Relaxed structures: CdSnO2

In CdSnO2, every O atom was replaced by S or Se. Each began in the structure of CdSnO2, and the atoms and the lattice relaxed within its symmetry.

CdSnSe2 (P4/nmm), unstable to distortion according to a learned potential, relaxed in rev-vdW-DF2 (VASP):
{"group": "P4/nmm", "origin": 2, "cell": {"a": 5.223, "c": 9.664}, "sites": [["Cd", "2c", 0.25, 0.25, 0.4189], ["Se", "2a", 0.25, 0.75, 0], ["Se", "2b", 0.25, 0.75, 0.5], ["Sn", "2c", 0.25, 0.25, 0.1192]]}
